Relaxed structures: YSb

Films of YSb with (001) faces were cut to different thicknesses. Each has the bulk's composition, and bare surfaces. The in-plane lattice was held at the bulk's, and all atoms relaxed.

The (001) surface of YSb (Fm-3m), 6.1 Å film, relaxed in PBEsol (Quantum ESPRESSO):
4
Lattice="4.3234 0 0 0 4.3234 0 0 0 16.0591" pbc="T T F"
Sb 0 0 6.342
Y 2.162 2.162 6.671
Y 0 0 9.388
Sb 2.162 2.162 9.717
